Crystal record: SnZnO2 (Cmc21)

This crystal was derived from SnGeO2 (Cmc21; itself made from SnO by substitution) by replacing Ge by Zn.

Method
VASP relaxed the cell in rev-vdW-DF2, with PBE PAW potentials (O, Zn, Sn_d), a 520 eV cutoff, Gaussian smearing of 0.02 eV. That geometry also served for G0W0@PBE (VASP) and r2SCAN+rVV10 (VASP).

Computing times, on virtual CPUs of a shared server
Method | k-points | One run
rev-vdW-DF2 (VASP) | 8×8×2 | not given
r2SCAN+rVV10 (VASP) | 8×8×2 | not given
HSE06 (PySCF) | 4×4×1 | 2.2 h on 1 CPU
G0W0@PBE (VASP) | 4×4×1 | not given
One run is the wall time to compute the 8-atom cell from scratch, at fixed geometry with those k-points, plus any analysis of its bands, orbitals and charges, which differs between methods.

An atom moved by 1.0 Å as the cell relaxed, so its bonds may not be those that it was built with. A machine-learned potential finds that this structure, once disturbed, distorts and gains at least 51 meV per atom. The G0W0@PBE k-mesh misses a band edge, which was reached by a step of 0.40 eV along the rev-vdW-DF2 bands. In rev-vdW-DF2, the valence edge lies off the points of symmetry and was only roughly located, which at times puts the hole mass 10% or more off.

Structure
The crystal is orthorhombic (Cmc21). Its primitive cell in extended XYZ format, in Å:
8
Lattice="2.2121 -2.5091 0 2.2121 2.5091 0 0 0 9.9258" pbc="T T T"
O 2.212 -1.392 9.611
O 2.212 1.392 4.648
O 2.212 1.073 7.997
O 2.212 -1.073 3.034
Zn 2.212 1.64 0.045
Zn 2.212 -1.64 5.008
Sn 2.212 -1.011 7.574
Sn 2.212 1.011 2.611

Properties
Band gap (eV): rev-vdW-DF2 gives 0.77, G0W0@PBE gives 1.41, r2SCAN+rVV10 gives 1.14
Formation energy (eV/atom): rev-vdW-DF2 gives −1.324
Volume per atom (Å³): rev-vdW-DF2 gives 13.77
Harmonic-mean electron mass (m_e): rev-vdW-DF2 gives 0.228, r2SCAN+rVV10 gives 0.236
Harmonic-mean hole mass (m_e): rev-vdW-DF2 gives 0.65, r2SCAN+rVV10 gives 0.66

In rev-vdW-DF2 the gap is indirect; the valence edge is mainly O p.